Relaxed structures: ZnS

The crystal structure of ZnS was changed from P3m1 to P63mc, wurtzite or R3m. The composition was held, and the atoms and the lattice relaxed within each structure's symmetry.

ZnS (P3m1), relaxed in optPBE-vdW (VASP):
{"group": "P3m1", "cell": {"a": 3.866, "c": 75.786}, "sites": [["S", "1a", 0, 0, 0.1147], ["S", "1a", 0, 0, 0.2396], ["S", "1a", 0, 0, 0.3646], ["S", "1a", 0, 0, 0.4895], ["S", "1a", 0, 0, 0.6145], ["S", "1a", 0, 0, 0.698], ["S", "1a", 0, 0, 0.8229], ["S", "1a", 0, 0, 0.9479], ["S", "1b", "1/3", "2/3", 0.0313], ["S", "1b", "1/3", "2/3", 0.1563], ["S", "1b", "1/3", "2/3", 0.2813], ["S", "1b", "1/3", "2/3", 0.4062], ["S", "1b", "1/3", "2/3", 0.5312], ["S", "1b", "1/3", "2/3", 0.6563], ["S", "1b", "1/3", "2/3", 0.7813], ["S", "1b", "1/3", "2/3", 0.9062], ["S", "1c", "2/3", "1/3", 0.073], ["S", "1c", "2/3", "1/3", 0.198], ["S", "1c", "2/3", "1/3", 0.3229], ["S", "1c", "2/3", "1/3", 0.4479], ["S", "1c", "2/3", "1/3", 0.5728], ["S", "1c", "2/3", "1/3", 0.7396], ["S", "1c", "2/3", "1/3", 0.8646], ["S", "1c", "2/3", "1/3", 0.9895], ["Zn", "1a", 0, 0, 0.0834], ["Zn", "1a", 0, 0, 0.2084], ["Zn", "1a", 0, 0, 0.3333], ["Zn", "1a", 0, 0, 0.4583], ["Zn", "1a", 0, 0, 0.5833], ["Zn", "1a", 0, 0, 0.6667], ["Zn", "1a", 0, 0, 0.7917], ["Zn", "1a", 0, 0, 0.9166], ["Zn", "1b", "1/3", "2/3", 0], ["Zn", "1b", "1/3", "2/3", 0.1251], ["Zn", "1b", "1/3", "2/3", 0.25], ["Zn", "1b", "1/3", "2/3", 0.375], ["Zn", "1b", "1/3", "2/3", 0.4999], ["Zn", "1b", "1/3", "2/3", 0.625], ["Zn", "1b", "1/3", "2/3", 0.75], ["Zn", "1b", "1/3", "2/3", 0.875], ["Zn", "1c", "2/3", "1/3", 0.0418], ["Zn", "1c", "2/3", "1/3", 0.1667], ["Zn", "1c", "2/3", "1/3", 0.2917], ["Zn", "1c", "2/3", "1/3", 0.4166], ["Zn", "1c", "2/3", "1/3", 0.5416], ["Zn", "1c", "2/3", "1/3", 0.7084], ["Zn", "1c", "2/3", "1/3", 0.8333], ["Zn", "1c", "2/3", "1/3", 0.9583]]}

ZnS (R3m), relaxed in optPBE-vdW (VASP):
{"group": "R3m", "cell": {"a": 3.863, "c": 47.433}, "sites": [["S", "3a", 0, 0, 0.05], ["S", "3a", 0, 0, 0.3167], ["S", "3a", 0, 0, 0.5167], ["S", "3a", 0, 0, 0.7832], ["S", "3a", 0, 0, 0.9166], ["Zn", "3a", 0, 0, 0.0001], ["Zn", "3a", 0, 0, 0.2667], ["Zn", "3a", 0, 0, 0.4667], ["Zn", "3a", 0, 0, 0.7333], ["Zn", "3a", 0, 0, 0.8667]]}
